Relaxed structures: Mg2Sc2Au2AgZn

One point defect at a time was put into Mg2Sc2Au2AgZn: Mg vacancy; Sc-on-Ag antisite; Au vacancy (site 2 of 2). The perfect cell has 32 atoms. Its lattice was held, and the atoms relaxed.

Mg2Sc2Au2AgZn (P-4m2), relaxed in PBEsol:
{"group": "P-4m2", "cell": {"a": 4.663, "c": 6.565}, "sites": [["Ag", "1a", 0, 0, 0], ["Au", "1b", 0.5, 0.5, 0], ["Au", "1d", 0, 0, 0.5], ["Mg", "2g", 0, 0.5, 0.7497], ["Sc", "2g", 0, 0.5, 0.254], ["Zn", "1c", 0.5, 0.5, 0.5]]}

A neutral Mg vacancy in Mg2Sc2Au2AgZn (P-4m2), 32-atom cell, relaxed in r2SCAN:
{"group": "Imm2", "cell": {"a": 9.387, "b": 9.387, "c": 13.226}, "sites": [["Ag", "4c", 0.2445, 0.5, 0.7508], ["Ag", "4c", 0.2476, 0.5, 0.2583], ["Au", "4c", 0.2423, 0, 0.5077], ["Au", "4c", 0.2429, 0, 0.9988], ["Au", "4d", 0, 0.2531, 0.2535], ["Au", "4d", 0, 0.2551, 0.7549], ["Mg", "2a", 0, 0, 0.3785], ["Mg", "2b", 0, 0.5, 0.3831], ["Mg", "2b", 0, 0.5, 0.8855], ["Mg", "8e", 0.2467, 0.2491, 0.1254], ["Sc", "2a", 0, 0, 0.1324], ["Sc", "2a", 0, 0, 0.6368], ["Sc", "2b", 0, 0.5, 0.1239], ["Sc", "2b", 0, 0.5, 0.6216], ["Sc", "8e", 0.2445, 0.243, 0.3796], ["Zn", "4d", 0, 0.1387, 0.9409], ["Zn", "4d", 0, 0.2399, 0.5065]]}

A neutral Mg vacancy in Mg2Sc2Au2AgZn (P-4m2), 32-atom cell, relaxed in PBEsol:
{"group": "Imm2", "cell": {"a": 9.326, "b": 9.326, "c": 13.13}, "sites": [["Ag", "4c", 0.2441, 0.5, 0.7507], ["Ag", "4c", 0.2485, 0.5, 0.2588], ["Au", "4c", 0.2411, 0, 0.5077], ["Au", "4c", 0.2438, 0, 0.9985], ["Au", "4d", 0, 0.2534, 0.2542], ["Au", "4d", 0, 0.2549, 0.7541], ["Mg", "2a", 0, 0, 0.3775], ["Mg", "2b", 0, 0.5, 0.3827], ["Mg", "2b", 0, 0.5, 0.8859], ["Mg", "8e", 0.2452, 0.2491, 0.1253], ["Sc", "2a", 0, 0, 0.1324], ["Sc", "2a", 0, 0, 0.6374], ["Sc", "2b", 0, 0.5, 0.1241], ["Sc", "2b", 0, 0.5, 0.6216], ["Sc", "8e", 0.2448, 0.243, 0.3794], ["Zn", "4d", 0, 0.1397, 0.9414], ["Zn", "4d", 0, 0.2404, 0.5068]]}

A neutral Sc-on-Ag antisite in Mg2Sc2Au2AgZn (P-4m2), 32-atom cell, relaxed in r2SCAN:
{"group": "I-4m2", "cell": {"a": 9.387, "c": 13.226}, "sites": [["Ag", "2b", 0, 0, 0.5], ["Ag", "4f", 0, 0.5, 0.501], ["Au", "2c", 0, 0.5, 0.25], ["Au", "2d", 0, 0.5, 0.75], ["Au", "4e", 0, 0, 0.2395], ["Au", "8g", 0.2393, 0.2393, 0], ["Mg", "8i", 0, 0.2451, 0.377], ["Mg", "8i", 0, 0.2596, 0.8696], ["Sc", "2a", 0, 0, 0], ["Sc", "8i", 0, 0.2472, 0.6258], ["Sc", "8i", 0, 0.2585, 0.1317], ["Zn", "8h", 0.2495, 0.2505, 0.75]]}

A neutral Sc-on-Ag antisite in Mg2Sc2Au2AgZn (P-4m2), 32-atom cell, relaxed in PBEsol:
{"group": "I-4m2", "cell": {"a": 9.326, "c": 13.13}, "sites": [["Ag", "2b", 0, 0, 0.5], ["Ag", "4f", 0, 0.5, 0.5008], ["Au", "2c", 0, 0.5, 0.25], ["Au", "2d", 0, 0.5, 0.75], ["Au", "4e", 0, 0, 0.241], ["Au", "8g", 0.2408, 0.2408, 0], ["Mg", "8i", 0, 0.2457, 0.3771], ["Mg", "8i", 0, 0.2593, 0.87], ["Sc", "2a", 0, 0, 0], ["Sc", "8i", 0, 0.2476, 0.6259], ["Sc", "8i", 0, 0.2578, 0.1312], ["Zn", "8h", 0.2497, 0.2503, 0.75]]}

A neutral Au vacancy (site 2 of 2) in Mg2Sc2Au2AgZn (P-4m2), 32-atom cell, relaxed in r2SCAN:
{"group": "I-4m2", "cell": {"a": 9.387, "c": 13.226}, "sites": [["Ag", "2c", 0, 0.5, 0.25], ["Ag", "2d", 0, 0.5, 0.75], ["Ag", "4e", 0, 0, 0.2483], ["Au", "2a", 0, 0, 0], ["Au", "4f", 0, 0.5, 0.0013], ["Au", "8h", 0.2476, 0.2524, 0.25], ["Mg", "8i", 0, 0.2488, 0.6247], ["Mg", "8i", 0, 0.2497, 0.124], ["Sc", "8i", 0, 0.2465, 0.3788], ["Sc", "8i", 0, 0.2509, 0.8763], ["Zn", "8g", 0.2499, 0.2499, 0.5]]}

A neutral Au vacancy (site 2 of 2) in Mg2Sc2Au2AgZn (P-4m2), 32-atom cell, relaxed in PBEsol:
{"group": "I-4m2", "cell": {"a": 9.326, "c": 13.13}, "sites": [["Ag", "2c", 0, 0.5, 0.25], ["Ag", "2d", 0, 0.5, 0.75], ["Ag", "4e", 0, 0, 0.2474], ["Au", "2a", 0, 0, 0], ["Au", "4f", 0, 0.5, 0.0015], ["Au", "8h", 0.2477, 0.2523, 0.25], ["Mg", "8i", 0, 0.2477, 0.6244], ["Mg", "8i", 0, 0.2499, 0.1245], ["Sc", "8i", 0, 0.2463, 0.3787], ["Sc", "8i", 0, 0.2514, 0.8761], ["Zn", "8g", 0.249, 0.249, 0]]}
